Trigonal Mg2ZrAu2Ga2 from first principles

This crystal was modelled from Mg2ScAu2Ga2 (R-3m) by replacing Sc by Hf, then replacing Hf by Zr.

How was it computed?
We optimised the atoms and lattice with plane-wave r2SCAN in VASP, keeping the symmetry. For comparison we relaxed it with the machine-learned potential PET-MAD-S 1.6 and SCAN+rVV10 (VASP).

Computing times, on virtual CPUs of a shared Intel Xeon server
Method | k-points | One run
r2SCAN (VASP) | 9×9×9 | not given
r2SCAN (GPAW) | 9×9×9 | 11 min on 8 CPUs
LAK (VASP) | 9×9×9 | not given
SCAN+rVV10 (VASP) | 9×9×9 | not given
PET-MAD-S 1.6 | n/a | under 1 s on 1 CPU
One run is the wall time to compute the 7-atom cell from scratch, at fixed geometry with those k-points, plus any analysis of its bands, orbitals and charges, which differs between methods.

SCAN+rVV10 is the meta-GGA SCAN with nonlocal correlation for dispersion forces. The density of states is a broadened average over interpolated bands, and can be 20% or more from the value at the Fermi level itself.

Where are the atoms?
The crystal is trigonal (R-3m). Its primitive cell in fractional coordinates:
a, b, c = 4.372, 4.372, 8.302 Å; α, β, γ = 105.27°, 90°, 60°
Mg 0.1325 0.7351 0.6026
Mg 0.8675 0.2649 0.3974
Zr 0 0 0
Ga 0.3928 0.2144 0.8216
Ga 0.6072 0.7856 0.1784
Au 0.2515 0.4969 0.2454
Au 0.7485 0.5031 0.7546

What does the calculation predict?
Formation energy (eV/atom): r2SCAN gives −0.530, PET-MAD-S 1.6 gives −0.531, SCAN+rVV10 gives −0.692
Volume per atom (Å³): r2SCAN gives 18.71, PET-MAD-S 1.6 gives 18.61, SCAN+rVV10 gives 18.08
Bulk modulus (GPa): PET-MAD-S 1.6 gives 97
Density of states at E_F (states/eV per atom): r2SCAN gives 0.39, SCAN+rVV10 gives 0.37

It has no band gap in r2SCAN.

What is known of its stability?
At 0 K, PET-MAD-S 1.6 finds it unstable, with imaginary vibration in a supercell of 28 atoms (down to 46i cm⁻¹).